Trigonal Sc4Cu2ZnAl from first principles

The starting structure is a calculated one from the Alexandria database (agm004797998).

How was it computed?
Our DFT code relaxed the cell in r2SCAN, with our DFT code's soft PAW datasets, plane waves to 500 eV, Gaussian smearing of 0.1 eV. That geometry also served for the hybrid HSE06 (our DFT code). A copy was also relaxed with PBEsol (our DFT code) and the machine-learned potential PET-MAD-S 1.6.

Computing times, on virtual CPUs of a shared AMD EPYC server
Method | k-points | One run
r2SCAN (our DFT code) | 10×10×10 | 90 s on 1 CPU
r2SCAN (VASP) | 10×10×10 | not given
PBEsol (our DFT code) | 10×10×10 | 57 s on 1 CPU
TASK (VASP) | 10×10×10 | not given
r2SCAN+rVV10 (our DFT code) | 10×10×10 | 48 s on 1 CPU
HSE06 (our DFT code) | 10×10×10 | 53 s on 16 CPUs
PET-MAD-S 1.6 | n/a | under 1 s on 1 CPU
One run is the wall time to compute the 8-atom cell from scratch, at fixed geometry with those k-points, plus any analysis of its bands, orbitals and charges, which differs between methods.

HSE06 tends to make a metal's bands too wide and its moments too large, so a GGA is often nearer to measurement. The density of states is a broadened average over interpolated bands, and can be 20% or more from the value at the Fermi level itself.

Where are the atoms?
The crystal is trigonal (R-3m). Its primitive cell in fractional coordinates:
a, b, c = 4.674, 4.674, 8.097 Å; α, β, γ = 90°, 106.78°, 120°
Al 0 0.5 0.5
Sc 0.2447 0.1223 0.367
Sc 0.7553 0.8777 0.633
Sc 0.7453 0.3727 0.118
Sc 0.2547 0.6273 0.882
Cu 0.4907 0.2453 0.736
Cu 0.5093 0.7547 0.264
Zn 0 0 0

What is known of its stability?
At 0 K, PBEsol finds no imaginary vibration at the zone centre.

What does the calculation predict?
Property | Method and value
Formation energy (eV/atom) | r2SCAN gives −0.360, PBEsol gives −0.327, PET-MAD-S 1.6 gives −0.380
Volume per atom (Å³) | r2SCAN gives 18.06, PBEsol gives 17.61, PET-MAD-S 1.6 gives 17.96
Bulk modulus (GPa) | PBEsol gives 89, PET-MAD-S 1.6 gives 78
Density of states at E_F (states/eV per atom) | r2SCAN gives 0.70, HSE06 gives 0.51, PBEsol gives 0.88
Shear modulus (GPa) | PBEsol gives 40, PET-MAD-S 1.6 gives 42
Debye temperature from elasticity (K) | PBEsol gives 373, PET-MAD-S 1.6 gives 382

It has no band gap in r2SCAN, and the states at the Fermi level are mainly Sc d. It has none in HSE06 either.